Relaxed structures: Pb6SnS7

Hydrostatic pressure was applied to Pb6SnS7. The atoms and the lattice relaxed at each pressure.

Pb6SnS7 (R-3m), at 1.5 GPa, relaxed in PBE (VASP):
{"group": "R-3m", "cell": {"a": 4.194, "c": 71.923}, "sites": [["Pb", "6c", 0, 0, 0.1427], ["Pb", "6c", 0, 0, 0.2866], ["Pb", "6c", 0, 0, 0.428], ["S", "3b", 0, 0, 0.5], ["S", "6c", 0, 0, 0.0707], ["S", "6c", 0, 0, 0.2147], ["S", "6c", 0, 0, 0.3559], ["Sn", "3a", 0, 0, 0]]}

Pb6SnS7 (R-3m), at 3 GPa, relaxed in PBE (VASP):
{"group": "R-3m", "cell": {"a": 4.161, "c": 71.342}, "sites": [["Pb", "6c", 0, 0, 0.1427], ["Pb", "6c", 0, 0, 0.2866], ["Pb", "6c", 0, 0, 0.428], ["S", "3b", 0, 0, 0.5], ["S", "6c", 0, 0, 0.0706], ["S", "6c", 0, 0, 0.2147], ["S", "6c", 0, 0, 0.3558], ["Sn", "3a", 0, 0, 0]]}

Pb6SnS7 (R-3m), at 4.5 GPa, relaxed in PBE (VASP):
{"group": "R-3m", "cell": {"a": 4.13, "c": 70.844}, "sites": [["Pb", "6c", 0, 0, 0.1427], ["Pb", "6c", 0, 0, 0.2867], ["Pb", "6c", 0, 0, 0.428], ["S", "3b", 0, 0, 0.5], ["S", "6c", 0, 0, 0.0706], ["S", "6c", 0, 0, 0.2147], ["S", "6c", 0, 0, 0.3558], ["Sn", "3a", 0, 0, 0]]}
